Relaxed structures from a DFT study of interstitial H in Ta3N5 (Cmcm)

They can include metastable forms and reference structures, such as a clean host or a free molecule. Learned potentials proposed many of the starting structures, and made any amorphous part.

A periodic cell (HN50Ta30, net moment 1 μB), relaxed in HSE06:
81
Lattice="0 -10.2616 0 0 0 10.2984 -9.6807 -5.1308 0" pbc="T T T"
Ta -7.751 -11.635 0.597
Ta -3.861 -11.637 0.594
Ta -9.674 -6.505 0.601
Ta -5.811 -6.478 0.582
Ta -1.945 -6.508 0.607
N -5.811 -12.22 0.745
N -7.743 -7.108 0.738
N -3.887 -7.111 0.744
N -0.011 -7.108 0.75
N -1.931 -1.983 0.75
N -7.769 -9.777 1.193
N -3.847 -9.782 1.188
N -0.003 -9.782 1.2
N -1.948 -4.653 1.202
N -5.816 -4.631 1.196
N -7.755 -12.69 2.554
H -5.719 -9.432 2.553
Ta -3.937 -8.252 2.555
Ta -7.74 -8.249 2.556
Ta -0.031 -8.249 2.554
N -9.669 -7.575 2.555
N -1.961 -7.586 2.555
N -5.826 -7.437 2.555
Ta -5.827 -3.101 2.553
Ta -1.945 -3.119 2.555
N -3.874 -2.431 2.554
N -9.676 -14.913 3.914
N -7.767 -9.779 3.921
N -3.838 -9.783 3.926
N -1.941 -4.653 3.912
N -5.812 -4.631 3.916
N -5.812 -12.221 4.363
N -7.744 -7.108 4.372
N -3.889 -7.11 4.365
N -0.013 -7.109 4.359
N -1.932 -1.983 4.359
Ta -7.755 -11.636 4.518
Ta -3.864 -11.638 4.52
Ta -9.676 -6.504 4.515
Ta -5.814 -6.475 4.533
Ta -1.948 -6.508 4.509
Ta -7.745 -8.886 5.75
Ta -0.002 -8.89 5.742
Ta -1.932 -3.763 5.743
Ta -5.808 -3.743 5.747
Ta -3.869 -8.889 5.751
N -7.744 -13.406 5.893
N -9.678 -8.283 5.898
N -5.805 -8.275 5.907
N -1.933 -8.282 5.897
N -3.865 -3.147 5.894
N -7.745 -10.738 6.349
N -1.939 -5.613 6.345
N -0.002 -0.479 6.348
N -3.874 -10.74 6.352
N -5.809 -5.592 6.358
N -9.675 -12.956 7.707
N -5.803 -12.948 7.705
Ta -7.735 -12.268 7.706
Ta -3.853 -12.271 7.705
N -7.742 -7.816 7.707
N -3.863 -7.817 7.707
Ta -9.669 -7.139 7.707
Ta -5.793 -7.141 7.707
Ta -1.919 -7.139 7.707
N -1.93 -2.698 7.706
N -7.742 -10.739 9.058
N -3.865 -10.742 9.056
N -9.676 -5.61 9.062
N -5.804 -5.592 9.052
N -1.932 -5.614 9.065
N -7.746 -13.405 9.52
N -9.678 -8.283 9.516
N -5.806 -8.277 9.506
N -1.935 -8.283 9.517
N -3.866 -3.147 9.518
Ta -7.748 -8.887 9.658
Ta -3.872 -8.89 9.656
Ta -0.005 -8.89 9.665
Ta -1.934 -3.762 9.665
Ta -5.811 -3.74 9.659

A periodic cell (HN50Ta30, charge +1), relaxed in DD-RSH-CAM:
81
Lattice="0 -10.2616 0 0 0 10.2984 -9.6807 -5.1308 0" pbc="T T T"
Ta -7.754 -11.641 0.616
Ta -3.884 -11.636 0.621
Ta -5.81 -6.511 0.609
Ta -1.938 -6.507 0.622
Ta -0.006 -1.473 0.566
N -5.819 -12.243 0.764
N -7.744 -7.129 0.757
N -3.878 -7.112 0.771
N -0.014 -7.15 0.762
N -1.94 -1.961 0.774
N -9.337 -14.929 1.212
N -7.765 -9.789 1.213
N -3.884 -9.783 1.218
N -5.923 -4.655 1.218
N -1.94 -4.651 1.21
H -8.319 -4.734 1.379
N -7.753 -12.68 2.578
Ta -7.758 -8.261 2.575
Ta -3.901 -8.254 2.576
Ta -0.02 -8.195 2.634
N -5.818 -7.573 2.576
N -1.943 -7.574 2.579
Ta -5.828 -3.112 2.578
Ta -1.958 -3.126 2.582
N -3.882 -2.445 2.569
N -0.008 -2.44 2.565
N -7.746 -9.775 3.936
N -3.871 -9.78 3.936
N -0.043 -9.77 3.916
N -1.951 -4.652 3.934
N -5.807 -4.646 3.929
N -5.812 -12.235 4.38
N -7.756 -7.104 4.375
N -3.883 -7.107 4.382
N -0.005 -7.097 4.382
N -1.943 -1.982 4.377
Ta -7.733 -11.619 4.54
Ta -3.875 -11.63 4.535
Ta -5.817 -6.496 4.53
Ta -1.96 -6.496 4.541
Ta -0.008 -1.373 4.519
Ta -7.748 -8.876 5.769
Ta -3.877 -8.889 5.764
Ta -0.002 -8.885 5.76
Ta -5.81 -3.758 5.762
Ta -1.944 -3.754 5.766
N -7.748 -13.405 5.913
N -5.81 -8.277 5.919
N -1.934 -8.277 5.918
N -3.873 -3.148 5.916
N -0.006 -3.139 5.912
N -7.742 -10.731 6.367
N -3.875 -10.739 6.366
N -9.662 -5.603 6.354
N -5.825 -5.606 6.363
N -1.939 -5.609 6.369
N -9.678 -12.974 7.734
N -5.803 -12.948 7.721
Ta -7.714 -12.264 7.717
Ta -3.862 -12.265 7.724
N -7.755 -7.807 7.726
N -3.87 -7.816 7.727
Ta -5.804 -7.133 7.719
Ta -1.95 -7.135 7.719
N -1.936 -2.701 7.725
Ta -0.005 -1.994 7.702
N -7.747 -10.743 9.077
N -3.874 -10.744 9.083
N -5.781 -5.611 9.082
N -1.936 -5.615 9.08
N -0.124 -0.476 9.094
N -7.739 -13.406 9.513
N -5.81 -8.287 9.526
N -1.933 -8.293 9.543
N -3.876 -3.155 9.54
N -0.002 -3.135 9.542
Ta -0.006 -8.856 9.59
Ta -7.739 -8.899 9.675
Ta -3.883 -8.896 9.681
Ta -5.82 -3.757 9.677
Ta -1.96 -3.77 9.673

A periodic cell (HN50Ta30, charge -1), relaxed in DD-RSH-CAM:
81
Lattice="0 -10.2616 0 0 0 10.2984 -9.6807 -5.1308 0" pbc="T T T"
Ta -7.759 -11.635 0.606
Ta -3.849 -11.633 0.607
Ta -9.652 -6.533 0.628
Ta -1.96 -6.533 0.628
Ta -5.809 -6.443 0.574
N -5.808 -12.198 0.743
N -7.715 -7.125 0.74
N -3.907 -7.128 0.75
N -0.023 -7.121 0.755
N -1.915 -1.996 0.754
N -7.793 -9.784 1.17
N -3.833 -9.788 1.169
N 0.001 -9.799 1.202
N -1.947 -4.671 1.204
N -5.814 -4.596 1.185
N -5.823 -7.194 2.55
Ta -5.822 -13.339 2.552
N -7.756 -12.684 2.551
H -5.795 -9.35 2.58
Ta -7.553 -8.275 2.556
Ta -4.096 -8.269 2.556
Ta -0.058 -8.26 2.553
N -9.64 -7.6 2.555
N -1.978 -7.62 2.555
Ta -1.905 -3.128 2.554
N -3.861 -2.421 2.553
N -9.667 -14.93 3.912
N -7.807 -9.785 3.945
N -3.817 -9.789 3.946
N -1.939 -4.67 3.91
N -5.81 -4.595 3.926
N -5.81 -12.198 4.363
N -7.716 -7.124 4.368
N -3.909 -7.126 4.356
N -0.024 -7.123 4.354
N -1.916 -1.997 4.353
Ta -7.763 -11.634 4.511
Ta -3.852 -11.633 4.51
Ta -9.655 -6.533 4.486
Ta -1.963 -6.533 4.488
Ta -5.812 -6.442 4.537
Ta -3.872 -8.903 5.75
Ta -0.008 -8.908 5.737
Ta -1.929 -3.777 5.738
Ta -7.746 -8.897 5.751
Ta -5.808 -3.725 5.751
N -7.753 -13.405 5.892
N -9.677 -8.292 5.897
N -5.805 -8.268 5.919
N -1.937 -8.292 5.894
N -3.859 -3.147 5.894
N -1.948 -5.625 6.338
N 0 -0.492 6.34
N -7.747 -10.745 6.357
N -3.87 -10.747 6.358
N -5.808 -5.566 6.369
N -5.807 -12.93 7.707
Ta -7.747 -12.271 7.708
Ta -3.846 -12.275 7.708
N -7.748 -7.805 7.705
N -3.862 -7.808 7.705
N -0.004 -7.837 7.706
Ta -9.665 -7.138 7.707
Ta -5.794 -7.138 7.705
Ta -1.928 -7.142 7.707
N -1.926 -2.71 7.708
N -5.803 -5.566 9.036
N -7.75 -10.745 9.05
N -3.857 -10.748 9.05
N -9.668 -5.622 9.069
N -1.938 -5.626 9.073
N -7.754 -13.405 9.523
N -9.676 -8.293 9.516
N -5.806 -8.27 9.488
N -1.939 -8.295 9.517
N -3.86 -3.149 9.518
Ta -7.748 -8.899 9.659
Ta -3.876 -8.903 9.661
Ta -0.011 -8.906 9.669
Ta -1.931 -3.776 9.668
Ta -5.81 -3.724 9.653

A periodic cell (HN50Ta30, net moment 1 μB), relaxed in DD-RSH-CAM:
81
Lattice="0 -10.2616 0 0 0 10.2984 -9.6807 -5.1308 0" pbc="T T T"
Ta -7.753 -11.646 0.611
Ta -3.882 -11.632 0.62
Ta -5.807 -6.517 0.608
Ta -1.938 -6.513 0.631
Ta -0.012 -1.467 0.556
N -5.813 -12.239 0.771
N -7.751 -7.13 0.752
N -3.881 -7.111 0.773
N -0.01 -7.149 0.763
N -1.941 -1.961 0.776
N -9.327 -14.924 1.21
N -7.763 -9.79 1.212
N -3.886 -9.78 1.222
N -5.924 -4.657 1.22
N -1.933 -4.652 1.213
H -8.311 -4.726 1.381
N -7.743 -12.672 2.581
Ta -7.761 -8.257 2.567
Ta -3.902 -8.25 2.584
Ta -0.019 -8.192 2.628
N -5.824 -7.568 2.575
N -1.943 -7.577 2.579
Ta -5.823 -3.11 2.582
Ta -1.953 -3.127 2.588
N -3.877 -2.443 2.569
N -0.012 -2.435 2.568
N -7.75 -9.775 3.932
N -3.888 -9.777 3.936
N -0.047 -9.769 3.91
N -1.956 -4.655 3.935
N -5.812 -4.646 3.931
N -5.805 -12.234 4.38
N -7.762 -7.105 4.377
N -3.885 -7.105 4.388
N 0.001 -7.092 4.376
N -1.943 -1.981 4.382
Ta -7.731 -11.622 4.537
Ta -3.871 -11.627 4.538
Ta -5.817 -6.498 4.524
Ta -1.958 -6.505 4.544
Ta -0.002 -1.371 4.519
Ta -7.748 -8.875 5.761
Ta -3.874 -8.883 5.778
Ta -0.007 -8.877 5.751
Ta -5.816 -3.758 5.775
Ta -1.953 -3.759 5.769
N -7.746 -13.403 5.901
N -5.819 -8.278 5.917
N -1.937 -8.282 5.907
N -3.87 -3.149 5.91
N -0.011 -3.142 5.914
N -7.731 -10.732 6.368
N -3.869 -10.739 6.368
N -9.649 -5.599 6.354
N -5.822 -5.609 6.365
N -1.932 -5.616 6.371
N -9.676 -12.975 7.723
N -5.8 -12.953 7.721
Ta -7.719 -12.27 7.714
Ta -3.866 -12.265 7.729
N -7.761 -7.813 7.728
N -3.879 -7.827 7.722
Ta -5.802 -7.142 7.721
Ta -1.941 -7.149 7.721
N -1.937 -2.708 7.725
Ta -0.005 -1.994 7.692
N -7.749 -10.743 9.074
N -3.874 -10.74 9.084
N -5.778 -5.611 9.081
N -1.947 -5.622 9.081
N -0.127 -0.473 9.088
N -7.729 -13.4 9.524
N -5.816 -8.285 9.526
N -3.875 -3.155 9.546
N -0.007 -3.137 9.546
Ta -0.005 -8.852 9.577
N -1.938 -8.29 9.551
Ta -7.739 -8.896 9.671
Ta -3.878 -8.881 9.687
Ta -5.824 -3.757 9.68
Ta -1.963 -3.777 9.67

A periodic cell (HN50Ta30, net moment 1 μB), relaxed in DD-RSH-CAM:
81
Lattice="0 -10.2616 0 0 0 10.2984 -9.6807 -5.1308 0" pbc="T T T"
Ta -7.751 -11.636 0.598
Ta -3.86 -11.638 0.595
Ta -9.673 -6.505 0.602
Ta -5.811 -6.478 0.582
Ta -1.945 -6.508 0.608
N -5.81 -12.221 0.746
N -7.743 -7.109 0.739
N -3.887 -7.112 0.745
N -0.011 -7.109 0.751
N -1.931 -1.984 0.752
N -7.77 -9.779 1.192
N -3.847 -9.783 1.188
N -0.003 -9.783 1.199
N -1.948 -4.654 1.201
N -5.816 -4.632 1.195
N -7.755 -12.692 2.553
H -5.72 -9.429 2.553
Ta -7.74 -8.253 2.556
Ta -3.938 -8.254 2.555
Ta -0.032 -8.251 2.554
N -9.669 -7.577 2.555
N -1.961 -7.588 2.555
N -5.827 -7.438 2.555
Ta -5.827 -3.103 2.553
Ta -1.946 -3.122 2.555
N -3.874 -2.433 2.554
N -9.676 -14.914 3.914
N -7.767 -9.78 3.922
N -3.837 -9.784 3.927
N -1.94 -4.654 3.912
N -5.812 -4.632 3.916
N -5.812 -12.222 4.362
N -7.744 -7.109 4.37
N -3.889 -7.111 4.364
N -0.013 -7.11 4.358
N -1.932 -1.984 4.357
Ta -7.755 -11.637 4.517
Ta -3.863 -11.638 4.519
Ta -9.676 -6.504 4.514
Ta -5.813 -6.476 4.533
Ta -1.948 -6.508 4.508
Ta -0.002 -8.89 5.743
Ta -1.932 -3.762 5.744
Ta -5.808 -3.743 5.748
Ta -7.745 -8.886 5.751
Ta -3.869 -8.889 5.752
N -7.744 -13.405 5.894
N -9.678 -8.282 5.899
N -5.805 -8.274 5.909
N -1.933 -8.281 5.898
N -3.865 -3.146 5.895
N -7.745 -10.737 6.349
N -1.94 -5.612 6.345
N -0.003 -0.478 6.347
N -3.875 -10.739 6.351
N -5.809 -5.591 6.357
N -9.675 -12.954 7.707
N -5.803 -12.946 7.705
Ta -7.734 -12.265 7.705
Ta -3.853 -12.268 7.705
N -7.742 -7.814 7.707
N -3.862 -7.815 7.707
Ta -9.668 -7.136 7.707
Ta -5.793 -7.139 7.707
Ta -1.919 -7.136 7.707
N -1.93 -2.696 7.706
N -7.742 -10.739 9.058
N -3.865 -10.741 9.056
N -9.676 -5.609 9.062
N -5.804 -5.591 9.053
N -1.932 -5.613 9.065
N -7.746 -13.404 9.518
N -9.678 -8.282 9.515
N -5.806 -8.276 9.504
N -1.935 -8.282 9.516
N -3.866 -3.146 9.517
Ta -7.748 -8.887 9.656
Ta -3.872 -8.89 9.655
Ta -0.006 -8.889 9.664
Ta -1.934 -3.762 9.664
Ta -5.811 -3.74 9.658
